Relaxed structures: RhAgTe4

Films of RhAgTe4 with (100) faces were cut to different thicknesses. Each has the bulk's composition, and bare surfaces. Indices refer to the conventional cell of the ordered crystal (P2/m). On the hexagonal axes of the simpler crystal in which Rh and Ag aren't told apart, (100) is of the type {0001}. The in-plane lattice was held at the bulk's, and all atoms relaxed.

The (100) surface of RhAgTe4 (P2/m), 5.1 Å film, relaxed in r2SCAN:
6
Lattice="4.0868 0 0 0 7.5157 0 0 0 15.8569" pbc="T T F"
Te 0 4.715 6.565
Te 2.043 1.354 6.695
Rh 2.043 3.679 7.928
Ag 0 7.437 7.928
Te 2.043 6.004 9.162
Te 0 2.642 9.292

The (100) surface of RhAgTe4 (P2/m), 5.1 Å film, relaxed in PBEsol:
6
Lattice="4.0536 0 0 0 7.2811 0 0 0 15.8569" pbc="T T F"
Te 0 4.631 6.611
Te 2.027 1.296 6.657
Rh 2.027 3.564 7.928
Ag 0 7.204 7.928
Te 0 2.497 9.246
Te 2.027 5.832 9.2

The (100) surface of RhAgTe4 (P2/m), 10.2 Å film, relaxed in r2SCAN:
12
Lattice="4.0868 0 0 0 7.5157 0 0 0 20.9762" pbc="T T F"
Te 0 4.083 6.287
Te 2.043 1.234 6.484
Ag 0 7.203 7.492
Rh 2.043 3.465 7.919
Te 2.043 5.92 8.784
Te 0 2.687 9.437
Te 0 4.591 11.539
Te 2.043 1.358 12.192
Rh 2.043 3.813 13.058
Ag 0 0.075 13.484
Te 2.043 6.044 14.492
Te 0 3.196 14.689

The (100) surface of RhAgTe4 (P2/m), 10.2 Å film, relaxed in PBEsol:
12
Lattice="4.0536 0 0 0 7.2811 0 0 0 20.9762" pbc="T T F"
Te 2.027 1.211 6.544
Te 0 4.11 6.453
Ag 0 6.979 7.584
Rh 2.027 3.387 8.007
Te 2.027 5.785 8.966
Te 0 2.539 9.464
Te 0 4.512 11.513
Te 2.027 1.266 12.01
Rh 2.027 3.664 12.969
Ag 0 0.072 13.392
Te 2.027 5.84 14.432
Te 0 2.941 14.523

The (100) surface of RhAgTe4 (P2/m), 15.4 Å film, relaxed in r2SCAN:
18
Lattice="4.0868 0 0 0 7.5157 0 0 0 26.0954" pbc="T T F"
Te 0 4.116 6.15
Te 2.043 1.319 6.368
Ag 0 7.307 7.393
Rh 2.043 3.55 7.806
Te 2.043 6.011 8.657
Te 0 2.744 9.3
Te 0 4.479 11.548
Te 2.043 1.211 11.853
Rh 2.043 3.6 13.048
Ag 0 7.357 13.048
Te 2.043 5.988 14.243
Te 0 2.72 14.548
Te 0 4.456 16.795
Te 2.043 1.189 17.439
Rh 2.043 3.649 18.289
Ag 0 7.408 18.702
Te 2.043 5.88 19.727
Te 0 3.083 19.945

The (100) surface of RhAgTe4 (P2/m), 15.4 Å film, relaxed in PBEsol:
18
Lattice="4.0536 0 0 0 7.2811 0 0 0 26.0954" pbc="T T F"
Te 0 4.173 6.431
Te 2.027 1.257 6.558
Ag 0 7.048 7.634
Rh 2.027 3.453 7.992
Te 2.027 5.835 8.99
Te 0 2.556 9.401
Te 0 4.398 11.595
Te 2.027 1.164 11.795
Rh 2.027 3.487 13.048
Ag 0 7.128 13.048
Te 2.027 5.81 14.3
Te 0 2.577 14.501
Te 0 4.418 16.694
Te 2.027 1.139 17.105
Rh 2.027 3.522 18.104
Ag 0 7.208 18.461
Te 2.027 5.717 19.538
Te 0 2.801 19.665

The (100) surface of RhAgTe4 (P2/m), 20.5 Å film, relaxed in r2SCAN:
24
Lattice="4.0868 0 0 0 7.5157 0 0 0 31.2147" pbc="T T F"
Te 0 4.09 6.065
Te 2.043 1.289 6.285
Ag 0 7.279 7.307
Rh 2.043 3.523 7.719
Te 2.043 5.984 8.571
Te 0 2.723 9.217
Te 0 4.491 11.44
Te 2.043 1.223 11.763
Rh 2.043 3.616 12.947
Ag 0 7.374 12.969
Te 2.043 5.988 14.145
Te 0 2.729 14.435
Te 0 4.391 16.78
Te 2.043 1.132 17.07
Ag 0 7.262 18.246
Rh 2.043 3.504 18.267
Te 2.043 5.897 19.451
Te 0 2.629 19.775
Te 0 4.397 21.998
Te 2.043 1.136 22.643
Rh 2.043 3.597 23.496
Ag 0 7.357 23.907
Te 2.043 5.831 24.93
Te 0 3.03 25.15

The (100) surface of RhAgTe4 (P2/m), 20.5 Å film, relaxed in PBEsol:
24
Lattice="4.0536 0 0 0 7.2811 0 0 0 31.2147" pbc="T T F"
Te 0 4.128 6.421
Te 2.027 1.224 6.549
Ag 0 7.012 7.618
Rh 2.027 3.417 7.986
Te 2.027 5.802 8.977
Te 0 2.533 9.407
Te 0 4.393 11.581
Te 2.027 1.143 11.801
Rh 2.027 3.474 13.033
Ag 0 7.113 13.075
Te 2.027 5.771 14.31
Te 0 2.549 14.463
Te 0 4.349 16.751
Te 2.027 1.127 16.904
Ag 0 7.066 18.139
Rh 2.027 3.423 18.182
Te 2.027 5.754 19.414
Te 0 2.505 19.634
Te 0 4.365 21.807
Te 2.027 1.096 22.238
Rh 2.027 3.481 23.229
Ag 0 7.167 23.596
Te 2.027 5.674 24.665
Te 0 2.769 24.794
